Relaxed structures: Cu2O

In Cu2O, a fraction x of the Cu atoms was replaced by Ag. Every composition used one cell of 6 atoms with 4 of these sites, and the atoms and the lattice relaxed.

CuAgO (Cmme), relaxed in PBE:
{"group": "Cmme", "cell": {"a": 6.051, "b": 7.452, "c": 4.207}, "sites": [["Ag", "4c", 0, 0, 0], ["Cu", "4f", 0.25, 0.25, 0.5], ["O", "4g", 0, 0.25, 0.7441]]}
